Trigonal Cs4MgAs2Cl12 from first principles

Cs4MgAs2Cl12 was modelled from Cs4MnAs2Cl12 (C2/m; itself made from Cs4CuSb2Cl12 by substitution) by replacing Mn by Mg.

Structure relaxed by PBEsol in the program VASP. Relaxed separately: the machine-learned potential SevenNet-0.

Computing times, on virtual CPUs of a shared server
Method | k-points | One run
PBEsol (VASP) | 3×3×3 | 2.7 min on 4 CPUs
SevenNet-0 | n/a | under 1 s on 1 CPU
One run is the wall time to compute the 19-atom cell from scratch, at fixed geometry with those k-points, plus any analysis of its bands, orbitals and charges, which differs between methods.

{"space_group": "R-3m (No. 166, hexagonal axes)", "abc_angstrom": [7.303, 7.303, 35.532], "angles": [90, 90, 120], "sites": [["Cl", "18h", 0.0109, 0.5054, 0.1259], ["Cl", "18h", 0.3597, 0.1799, 0.0437], ["Mg", "3b", 0, 0, 0.5], ["As", "6c", 0, 0, 0.2537], ["Cs", "6c", 0, 0, 0.3778], ["Cs", "6c", 0, 0, 0.1276]]}

Mg has 6 Cl at 2.50 Å; As has 6 Cl at 2.32 to 2.73 Å.

Property | Method and value
Band gap (eV) | PBEsol gives 3.09
Formation energy (eV/atom) | PBEsol gives −1.548, SevenNet-0 gives −1.557
Volume per atom (Å³) | PBEsol gives 28.79, SevenNet-0 gives 31.94
Bulk modulus (GPa) | SevenNet-0 gives 9

In PBEsol the gap is nearly direct; the valence edge is mainly Cl p; the conduction edge is mainly As p.

At 0 K, SevenNet-0 finds no imaginary vibration in a supercell of 76 atoms.